Computed properties of Ti2PdSi3 (C222)

Ti2PdSi3 was built from Ti2GeSi3 (C222; itself made from TiSi2 by substitution) by replacing Ge by Pd.

How was it computed?
PBE: plane-wave DFT (VASP), gave the structure
PET-OMat-S: machine-learned potential, relaxed for itself

Computing times, on virtual CPUs of a shared server
Method | k-points | One run
PBE (VASP) | 8×8×4 | not given
r2SCAN (GPAW) | 8×8×4 | 12 min on 8 CPUs
PET-OMat-S | n/a | under 1 s on 1 CPU
One run is the wall time to compute the 12-atom cell from scratch, at fixed geometry with those k-points, plus any analysis of its bands, orbitals and charges, which differs between methods.

A machine-learned potential finds that this structure, once disturbed, distorts and gains at least 16 meV per atom. The density of states is a broadened average over interpolated bands, and can be 20% or more from the value at the Fermi level itself.

Where are the atoms?
The crystal is orthorhombic (C222). Its primitive cell in POSCAR format:
Ti2PdSi3
1.0
0 -4.1525 -2.4137
0 4.1525 -2.4137
8.8148 0 0
Si Ti Pd
6 4 2
Direct
0.6614 0.3386 0.5
0.3386 0.6614 0.5
0.157 0.3281 0.2505
0.843 0.6719 0.2505
0.6719 0.843 0.7495
0.3281 0.157 0.7495
0 0 0.5
0 0.5 0.7394
0.5 0.5 0
0.5 0 0.2606
0.1618 0.8382 0
0.8382 0.1618 0

What does the calculation predict?
Method | Formation energy (eV/atom) | Volume per atom (Å³) | Density of states within 0.4 eV of E_F (states/eV per atom)
PBE | −0.463 | 14.73 | 0.76
PET-OMat-S | −0.503 | 14.67 | n/a

It has no band gap in PBE, and the states at the Fermi level are mainly Ti d.

What is known of its stability?
At 0 K, PET-OMat-S finds a vibration that is very soft or unstable.